Crystal record: ZnTi2Te4 (C2/m)

This crystal was built from CuTi2Te4 (C2/m) by replacing Cu by Zn.

Structure relaxed by r2SCAN in a DFT program. Relaxed separately: the hybrid HSE06, PBEsol and the hybrid HSEsol+SOC.

Computing times, on virtual CPUs of a shared AMD EPYC server
Method | k-points | One run
r2SCAN | 9×6×9 | 2.1 min on 1 CPU
PBEsol | 9×6×9 | 78 s on 1 CPU
r2SCAN+rVV10 | 9×6×9 | 63 s on 1 CPU
HSE06 | 7×5×7 | 59 s on 6 CPUs
HSEsol+SOC | 7×5×7 | 3.5 min on 16 CPUs
PBEsol+DMFT (w2dynamics) | 10×6×10 | not given
One run is the wall time to compute the 7-atom cell from scratch, at fixed geometry with those k-points, plus any analysis of its bands, orbitals and charges, which differs between methods. DMFT's k-points and times are for primitive cells, which can have fewer atoms, and one run covers its bands and all the iterations of its loop.

HSE06 tends to make a metal's bands too wide and its moments too large, so a GGA is often nearer to measurement. HSEsol+SOC tends to make a metal's bands too wide and its moments too large, so a GGA is often nearer to measurement. HSEsol is HSE06's screened hybrid on PBEsol in place of PBE. The density of states is a broadened average over interpolated bands, and can be 20% or more from the value at the Fermi level itself.

Formation energy (eV/atom): r2SCAN gives −0.645, HSE06 gives −0.646, PBEsol gives −0.567
Volume per atom (Å³): r2SCAN gives 25.03, HSE06 gives 24.57, PBEsol gives 23.63, HSEsol+SOC gives 23.65
Bulk modulus (GPa): r2SCAN gives 51, PBEsol gives 57
Density of states at E_F (states/eV per atom): r2SCAN gives 0.81, HSE06 gives 0.56, PBEsol gives 0.78, HSEsol+SOC gives 0.55
Shear modulus (GPa): r2SCAN gives 24, PBEsol gives 27
Debye temperature from elasticity (K): r2SCAN gives 222, PBEsol gives 230
Highest phonon at Γ (cm⁻¹): PBEsol gives 261

It has no band gap in r2SCAN, and the states at the Fermi level are mainly Ti d. It has none in HSE06 or HSEsol+SOC either. Dynamical mean-field theory (PBEsol+DMFT in w2dynamics; U = 3.7 eV and J = 0.57 eV on Ti d; a static U of 2 eV on Te p) describes the paramagnet at 600 K. Such results depend on U and J, and some true Mott insulators stay metals. The paramagnet is a Fermi liquid. It has a mass enhancement of 1.5 and no large unscreened d moment.

At 0 K, PBEsol finds no imaginary vibration at the zone centre.

Monoclinic, C2/m (No. 12), with a = 14.713 Å, b = 3.877 Å, c = 6.971 Å, β = 118.2°
Ti 4i (0.2456, 0, 0.203)
Zn 2a (0, 0, 0)
Te 4i (0.1144, 0, 0.765), 4i (0.6340, 0, 0.304)